Relaxed structures: Ta2As3P

Films of Ta2As3P with (010) faces were cut to different thicknesses. Each has the bulk's composition, and bare surfaces. Indices refer to the conventional cell of the ordered crystal (Cm). The in-plane lattice was held at the bulk's, and all atoms relaxed.

The (010) surface of Ta2As3P (Cm), 5.0 Å film, relaxed in PBEsol:
18
Lattice="8.6482 0.0003 0 -2.8516 7.1494 0 0 0 16.3317" pbc="T T F"
As 5.271 0.945 6.294
As 0.648 6.3 6.374
As 0.26 1.517 6.516
Ta 1.446 3.764 6.552
Ta 4.292 3.299 6.787
P 5.549 5.55 7.023
Ta 7.174 0.296 8.166
P 2.493 2.162 8.166
As 6.387 2.734 8.166
As -0.417 4.353 8.166
As 2.842 5.202 8.166
Ta -1.242 6.851 8.166
P 5.549 5.55 9.309
Ta 4.292 3.299 9.545
As 0.26 1.517 9.816
Ta 1.446 3.764 9.78
As 5.271 0.945 10.038
As 0.648 6.3 9.958

The (010) surface of Ta2As3P (Cm), 6.7 Å film, relaxed in PBEsol:
24
Lattice="8.6482 0.0003 0 -2.8516 7.1494 0 0 0 17.9976" pbc="T T F"
As 5.195 0.878 6.399
As 0.609 6.282 6.388
As 0.344 1.607 6.494
Ta 4.348 3.315 6.719
Ta 1.464 3.841 6.686
P 5.445 5.509 6.674
Ta 7.21 0.269 8.073
Ta -1.408 6.851 8.067
P 2.588 2.142 8.182
As 6.295 2.8 8.21
As -0.482 4.338 8.196
As 3.172 5.067 8.232
As 5.268 0.763 9.801
As 0.273 1.492 9.766
P 5.486 5.717 9.815
As 0.545 6.374 9.788
Ta 4.341 3.276 9.93
Ta 1.46 3.843 9.924
Ta 7.214 0.266 11.312
P 2.547 1.934 11.324
Ta -1.402 6.89 11.279
As 3.242 5.182 11.504
As 6.359 2.707 11.61
As -0.555 4.453 11.599

The (010) surface of Ta2As3P (Cm), 8.3 Å film, relaxed in PBEsol:
30
Lattice="8.6482 0.0003 0 -2.8516 7.1494 0 0 0 19.6635" pbc="T T F"
As 5.227 0.87 6.37
As 0.601 6.298 6.368
As 0.316 1.595 6.515
Ta 4.367 3.313 6.715
Ta 1.432 3.836 6.677
P 5.471 5.506 6.696
Ta 7.213 0.264 8.128
Ta -1.394 6.856 8.118
P 2.593 2.141 8.156
As 6.319 2.759 8.18
As -0.514 4.363 8.173
As 3.145 5.091 8.169
As 5.254 0.768 9.832
As 0.28 1.42 9.832
Ta 4.316 3.293 9.832
Ta 1.467 3.833 9.832
P 5.534 5.764 9.832
As 0.546 6.38 9.832
Ta 7.213 0.264 11.535
P 2.593 2.141 11.508
As 6.319 2.759 11.484
As -0.514 4.363 11.491
As 3.145 5.091 11.495
Ta -1.394 6.856 11.546
Ta 4.367 3.313 12.948
Ta 1.432 3.836 12.986
P 5.471 5.506 12.967
As 0.316 1.595 13.149
As 5.227 0.87 13.294
As 0.601 6.298 13.295

The (010) surface of Ta2As3P (Cm), 10.0 Å film, relaxed in PBEsol:
36
Lattice="8.6482 0.0003 0 -2.8516 7.1494 0 0 0 21.3294" pbc="T T F"
As 5.216 0.882 6.375
As 0.604 6.283 6.374
As 0.319 1.595 6.519
Ta 4.368 3.33 6.709
Ta 1.44 3.826 6.678
P 5.471 5.511 6.702
Ta 7.198 0.268 8.12
Ta -1.39 6.85 8.113
P 2.618 2.144 8.164
As 6.315 2.769 8.181
As -0.505 4.357 8.179
As 3.135 5.082 8.187
As 5.226 0.791 9.816
As 0.264 1.448 9.786
P 5.534 5.741 9.806
As 0.564 6.348 9.817
Ta 4.329 3.295 9.865
Ta 1.464 3.829 9.868
Ta 7.214 0.255 11.461
P 2.636 2.166 11.523
As 6.314 2.773 11.512
As -0.524 4.365 11.513
As 3.162 5.023 11.543
Ta -1.421 6.869 11.464
As 0.237 1.507 13.142
As 0.565 6.344 13.148
As 5.245 0.782 13.151
Ta 4.36 3.276 13.216
Ta 1.448 3.843 13.209
P 5.516 5.719 13.165
P 2.573 1.936 14.628
Ta -1.382 6.904 14.62
Ta 7.19 0.251 14.652
As 3.217 5.17 14.811
As 6.353 2.708 14.956
As -0.534 4.456 14.954
